Relaxed structures: CuMnSb

Biaxial strain was applied to CuMnSb in the (110) plane. Positive strain is tensile. Indices refer to the conventional cell of the ordered crystal (I-4m2). The atoms and the rest of the lattice relaxed, so that the only stress is the imposed one.

CuMnSb (I-4m2), +0.75% biaxial strain in the (110) plane, spin-polarized, relaxed in PBEsol (GPAW):
{"group": "F222", "cell": {"a": 5.94, "b": 5.983, "c": 6.042}, "sites": [["Cu", "4c", 0.25, 0.25, 0.25], ["Mn", "4b", 0, 0, 0.5], ["Sb", "4a", 0, 0, 0]]}

CuMnSb (I-4m2), +1.5% biaxial strain in the (110) plane, spin-polarized, relaxed in PBEsol (GPAW):
{"group": "F222", "cell": {"a": 5.888, "b": 6.027, "c": 6.087}, "sites": [["Cu", "4c", 0.25, 0.25, 0.25], ["Mn", "4b", 0, 0, 0.5], ["Sb", "4a", 0, 0, 0]]}

CuMnSb (I-4m2), +2.25% biaxial strain in the (110) plane, spin-polarized, relaxed in PBEsol (GPAW):
{"group": "F222", "cell": {"a": 5.838, "b": 6.072, "c": 6.132}, "sites": [["Cu", "4c", 0.25, 0.25, 0.25], ["Mn", "4b", 0, 0, 0.5], ["Sb", "4a", 0, 0, 0]]}

CuMnSb (I-4m2), +2.25% biaxial strain in the (110) plane, other dimensions held, spin-polarized, relaxed in PBEsol (GPAW):
{"group": "F222", "cell": {"a": 5.997, "b": 6.072, "c": 6.132}, "sites": [["Cu", "4c", 0.25, 0.25, 0.25], ["Mn", "4b", 0, 0, 0.5], ["Sb", "4a", 0, 0, 0]]}
